Relaxed structures: Ac2HfN2S2

In Ac2HfN2S2, every S atom was replaced by O, Se or Te. Each began in the structure of Ac2HfN2S2, and the atoms and the lattice relaxed within its symmetry.

Ac2HfN2S2 (I4/mmm), relaxed in revTPSS (VASP):
{"group": "I4/mmm", "cell": {"a": 4.308, "c": 15.096}, "sites": [["Ac", "4e", 0, 0, 0.3803], ["Hf", "2a", 0, 0, 0], ["N", "4c", 0, 0.5, 0], ["S", "4e", 0, 0, 0.1742]]}

Ac2HfN2S2 (I4/mmm), relaxed in mBEEF (VASP):
{"group": "I4/mmm", "cell": {"a": 4.29, "c": 15.141}, "sites": [["Ac", "4e", 0, 0, 0.381], ["Hf", "2a", 0, 0, 0], ["N", "4c", 0, 0.5, 0], ["S", "4e", 0, 0, 0.173]]}

Ac2HfN2O2 (I4/mmm), unstable to distortion according to a learned potential, relaxed in PBEsol (VASP):
{"group": "I4/mmm", "cell": {"a": 4.228, "c": 12.652}, "sites": [["Ac", "4e", 0, 0, 0.3645], ["Hf", "2a", 0, 0, 0], ["N", "4c", 0, 0.5, 0], ["O", "4e", 0, 0, 0.1715]]}

Ac2HfN2O2 (I4/mmm), unstable to distortion according to a learned potential, relaxed in r2SCAN (VASP):
{"group": "I4/mmm", "cell": {"a": 4.246, "c": 12.788}, "sites": [["Ac", "4e", 0, 0, 0.3641], ["Hf", "2a", 0, 0, 0], ["N", "4c", 0, 0.5, 0], ["O", "4e", 0, 0, 0.1708]]}

Ac2HfN2O2 (I4/mmm), unstable to distortion according to a learned potential, relaxed in revTPSS (VASP):
{"group": "I4/mmm", "cell": {"a": 4.246, "c": 12.772}, "sites": [["Ac", "4e", 0, 0, 0.3644], ["Hf", "2a", 0, 0, 0], ["N", "4c", 0, 0.5, 0], ["O", "4e", 0, 0, 0.1713]]}

Ac2HfN2O2 (I4/mmm), unstable to distortion according to a learned potential, relaxed in mBEEF (VASP):
{"group": "I4/mmm", "cell": {"a": 4.242, "c": 12.617}, "sites": [["Ac", "4e", 0, 0, 0.3646], ["Hf", "2a", 0, 0, 0], ["N", "4c", 0, 0.5, 0], ["O", "4e", 0, 0, 0.1722]]}

Ac2HfN2Se2 (I4/mmm), relaxed in PBEsol (VASP):
{"group": "I4/mmm", "cell": {"a": 4.317, "c": 15.555}, "sites": [["Ac", "4e", 0, 0, 0.3852], ["Hf", "2a", 0, 0, 0], ["N", "4c", 0, 0.5, 0], ["Se", "4e", 0, 0, 0.1765]]}

Ac2HfN2Se2 (I4/mmm), relaxed in r2SCAN (VASP):
{"group": "I4/mmm", "cell": {"a": 4.348, "c": 15.835}, "sites": [["Ac", "4e", 0, 0, 0.3854], ["Hf", "2a", 0, 0, 0], ["N", "4c", 0, 0.5, 0], ["Se", "4e", 0, 0, 0.1749]]}

Ac2HfN2Se2 (I4/mmm), relaxed in revTPSS (VASP):
{"group": "I4/mmm", "cell": {"a": 4.344, "c": 15.714}, "sites": [["Ac", "4e", 0, 0, 0.3855], ["Hf", "2a", 0, 0, 0], ["N", "4c", 0, 0.5, 0], ["Se", "4e", 0, 0, 0.1758]]}

Ac2HfN2Se2 (I4/mmm), relaxed in mBEEF (VASP):
{"group": "I4/mmm", "cell": {"a": 4.322, "c": 15.894}, "sites": [["Ac", "4e", 0, 0, 0.3868], ["Hf", "2a", 0, 0, 0], ["N", "4c", 0, 0.5, 0], ["Se", "4e", 0, 0, 0.1735]]}

Ac2HfN2Te2 (I4/mmm), relaxed in PBEsol (VASP):
{"group": "I4/mmm", "cell": {"a": 4.372, "c": 16.842}, "sites": [["Ac", "4e", 0, 0, 0.3954], ["Hf", "2a", 0, 0, 0], ["N", "4c", 0, 0.5, 0], ["Te", "4e", 0, 0, 0.1787]]}

Ac2HfN2Te2 (I4/mmm), relaxed in r2SCAN (VASP):
{"group": "I4/mmm", "cell": {"a": 4.405, "c": 17.44}, "sites": [["Ac", "4e", 0, 0, 0.3973], ["Hf", "2a", 0, 0, 0], ["N", "4c", 0, 0.5, 0], ["Te", "4e", 0, 0, 0.1747]]}

Ac2HfN2Te2 (I4/mmm), relaxed in revTPSS (VASP):
{"group": "I4/mmm", "cell": {"a": 4.399, "c": 17.019}, "sites": [["Ac", "4e", 0, 0, 0.3958], ["Hf", "2a", 0, 0, 0], ["N", "4c", 0, 0.5, 0], ["Te", "4e", 0, 0, 0.1777]]}

Ac2HfN2Te2 (I4/mmm), relaxed in mBEEF (VASP):
{"group": "I4/mmm", "cell": {"a": 4.36, "c": 18.623}, "sites": [["Ac", "4e", 0, 0, 0.4048], ["Hf", "2a", 0, 0, 0], ["N", "4c", 0, 0.5, 0], ["Te", "4e", 0, 0, 0.1642]]}

Ac2HfN2Se2 (I4/mmm), held on the lattice of Ac2HfN2S2, relaxed in HSE06 (VASP):
{"group": "I4/mmm", "cell": {"a": 4.295, "c": 15.125}, "sites": [["Ac", "4e", 0, 0, 0.3837], ["Hf", "2a", 0, 0, 0], ["N", "4c", 0, 0.5, 0], ["Se", "4e", 0, 0, 0.1782]]}

Ac2HfN2Se2 (I4/mmm), held on the lattice of Ac2HfN2S2, relaxed in PBEsol (VASP):
{"group": "I4/mmm", "cell": {"a": 4.282, "c": 14.932}, "sites": [["Ac", "4e", 0, 0, 0.3837], ["Hf", "2a", 0, 0, 0], ["N", "4c", 0, 0.5, 0], ["Se", "4e", 0, 0, 0.1792]]}

Ac2HfN2Se2 (I4/mmm), held on the lattice of Ac2HfN2S2, relaxed in r2SCAN (VASP):
{"group": "I4/mmm", "cell": {"a": 4.312, "c": 15.173}, "sites": [["Ac", "4e", 0, 0, 0.3835], ["Hf", "2a", 0, 0, 0], ["N", "4c", 0, 0.5, 0], ["Se", "4e", 0, 0, 0.178]]}

Ac2HfN2Se2 (I4/mmm), held on the lattice of Ac2HfN2S2, relaxed in revTPSS (VASP):
{"group": "I4/mmm", "cell": {"a": 4.308, "c": 15.097}, "sites": [["Ac", "4e", 0, 0, 0.3839], ["Hf", "2a", 0, 0, 0], ["N", "4c", 0, 0.5, 0], ["Se", "4e", 0, 0, 0.1785]]}

Ac2HfN2Se2 (I4/mmm), held on the lattice of Ac2HfN2S2, relaxed in mBEEF (VASP):
{"group": "I4/mmm", "cell": {"a": 4.29, "c": 15.14}, "sites": [["Ac", "4e", 0, 0, 0.3841], ["Hf", "2a", 0, 0, 0], ["N", "4c", 0, 0.5, 0], ["Se", "4e", 0, 0, 0.1777]]}
